Relaxed structures: Pb4Nb2O9

Hydrostatic pressure was applied to Pb4Nb2O9. The atoms and the lattice relaxed at each pressure.

Pb4Nb2O9 (P-3m1), unstable to distortion according to a learned potential, relaxed in SCAN (VASP):
{"group": "P-3m1", "cell": {"a": 5.817, "c": 8.104}, "sites": [["Nb", "2d", "1/3", "2/3", 0.1783], ["O", "3e", 0, 0.5, 0], ["O", "6i", 0.1683, 0.3365, 0.2777], ["Pb", "1a", 0, 0, 0], ["Pb", "1b", 0, 0, 0.5], ["Pb", "2d", "1/3", "2/3", 0.7736]]}

Pb4Nb2O9 (P-3m1), at 2 GPa, relaxed in r2SCAN (VASP):
{"group": "P-3m1", "cell": {"a": 5.791, "c": 8.053}, "sites": [["Nb", "2d", "1/3", "2/3", 0.1769], ["O", "3e", 0, 0.5, 0], ["O", "6i", 0.1676, 0.3353, 0.2782], ["Pb", "1a", 0, 0, 0], ["Pb", "1b", 0, 0, 0.5], ["Pb", "2d", "1/3", "2/3", 0.7683]]}

Pb4Nb2O9 (P-3m1), at 2 GPa, relaxed in PBE (VASP):
{"group": "P-3m1", "cell": {"a": 5.839, "c": 8.128}, "sites": [["Nb", "2d", "1/3", "2/3", 0.1777], ["O", "3e", 0, 0.5, 0], ["O", "6i", 0.1686, 0.3372, 0.2793], ["Pb", "1a", 0, 0, 0], ["Pb", "1b", 0, 0, 0.5], ["Pb", "2d", "1/3", "2/3", 0.7711]]}

Pb4Nb2O9 (P-3m1), at 2 GPa, relaxed in SCAN (VASP):
{"group": "P-3m1", "cell": {"a": 5.777, "c": 8.031}, "sites": [["Nb", "2d", "1/3", "2/3", 0.177], ["O", "3e", 0, 0.5, 0], ["O", "6i", 0.1676, 0.3351, 0.2784], ["Pb", "1a", 0, 0, 0], ["Pb", "1b", 0, 0, 0.5], ["Pb", "2d", "1/3", "2/3", 0.7672]]}

Pb4Nb2O9 (P-3m1), at 4 GPa, relaxed in r2SCAN (VASP):
{"group": "P-3m1", "cell": {"a": 5.757, "c": 7.99}, "sites": [["Nb", "2d", "1/3", "2/3", 0.1761], ["O", "3e", 0, 0.5, 0], ["O", "6i", 0.167, 0.334, 0.2788], ["Pb", "1a", 0, 0, 0], ["Pb", "1b", 0, 0, 0.5], ["Pb", "2d", "1/3", "2/3", 0.7638]]}

Pb4Nb2O9 (P-3m1), at 4 GPa, relaxed in PBE (VASP):
{"group": "P-3m1", "cell": {"a": 5.801, "c": 8.057}, "sites": [["Nb", "2d", "1/3", "2/3", 0.1767], ["O", "3e", 0, 0.5, 0], ["O", "6i", 0.1679, 0.3358, 0.2799], ["Pb", "1a", 0, 0, 0], ["Pb", "1b", 0, 0, 0.5], ["Pb", "2d", "1/3", "2/3", 0.7659]]}

Pb4Nb2O9 (P-3m1), at 4 GPa, relaxed in SCAN (VASP):
{"group": "P-3m1", "cell": {"a": 5.743, "c": 7.977}, "sites": [["Nb", "2d", "1/3", "2/3", 0.1764], ["O", "3e", 0, 0.5, 0], ["O", "6i", 0.1669, 0.3338, 0.2789], ["Pb", "1a", 0, 0, 0], ["Pb", "1b", 0, 0, 0.5], ["Pb", "2d", "1/3", "2/3", 0.7638]]}

Pb4Nb2O9 (P-3m1), at 8 GPa, relaxed in r2SCAN (VASP):
{"group": "P-3m1", "cell": {"a": 5.697, "c": 7.883}, "sites": [["Nb", "2d", "1/3", "2/3", 0.1747], ["O", "3e", 0, 0.5, 0], ["O", "6i", 0.166, 0.332, 0.2799], ["Pb", "1a", 0, 0, 0], ["Pb", "1b", 0, 0, 0.5], ["Pb", "2d", "1/3", "2/3", 0.7558]]}

Pb4Nb2O9 (P-3m1), at 8 GPa, relaxed in PBE (VASP):
{"group": "P-3m1", "cell": {"a": 5.733, "c": 7.939}, "sites": [["Nb", "2d", "1/3", "2/3", 0.1749], ["O", "3e", 0, 0.5, 0], ["O", "6i", 0.1667, 0.3334, 0.2809], ["Pb", "1a", 0, 0, 0], ["Pb", "1b", 0, 0, 0.5], ["Pb", "2d", "1/3", "2/3", 0.7571]]}

Pb4Nb2O9 (P-3m1), at 8 GPa, relaxed in SCAN (VASP):
{"group": "P-3m1", "cell": {"a": 5.684, "c": 7.873}, "sites": [["Nb", "2d", "1/3", "2/3", 0.1751], ["O", "3e", 0, 0.5, 0], ["O", "6i", 0.1659, 0.3318, 0.2799], ["Pb", "1a", 0, 0, 0], ["Pb", "1b", 0, 0, 0.5], ["Pb", "2d", "1/3", "2/3", 0.756]]}
